Relaxed structures: Ho2CF2

Films of Ho2CF2 with (11-20) faces were cut to different thicknesses. Each has the bulk's composition, and bare surfaces. The in-plane lattice was held at the bulk's, and all atoms relaxed.

Ho2CF2 (P-3m1), spin-polarized, relaxed in PBEsol:
{"group": "P-3m1", "cell": {"a": 3.607, "c": 6.379}, "sites": [["C", "1a", 0, 0, 0], ["F", "2d", "1/3", "2/3", 0.6176], ["Ho", "2d", "1/3", "2/3", 0.2136]]}

The (11-20) surface of Ho2CF2 (P-3m1), 7.2 Å film, spin-polarized, relaxed in PBEsol:
20
Lattice="6.3793 0 0 0 6.2477 0 0 0 18.4107" pbc="T T F"
F 2.501 1.027 6.439
F 3.879 5.221 6.439
Ho 4.945 1.139 6.665
Ho 1.435 5.109 6.665
C 0 3.124 6.78
C 0 0 8.132
Ho 1.383 2.007 8.185
Ho 4.996 4.241 8.185
F 3.92 2.105 8.336
F 2.459 4.143 8.336
F 2.459 1.019 10.075
F 3.92 5.229 10.075
Ho 4.996 1.117 10.226
Ho 1.383 5.13 10.226
C 0 3.124 10.279
C 0 0 11.631
Ho 1.435 1.985 11.746
Ho 4.945 4.263 11.746
F 3.879 2.097 11.972
F 2.501 4.151 11.972
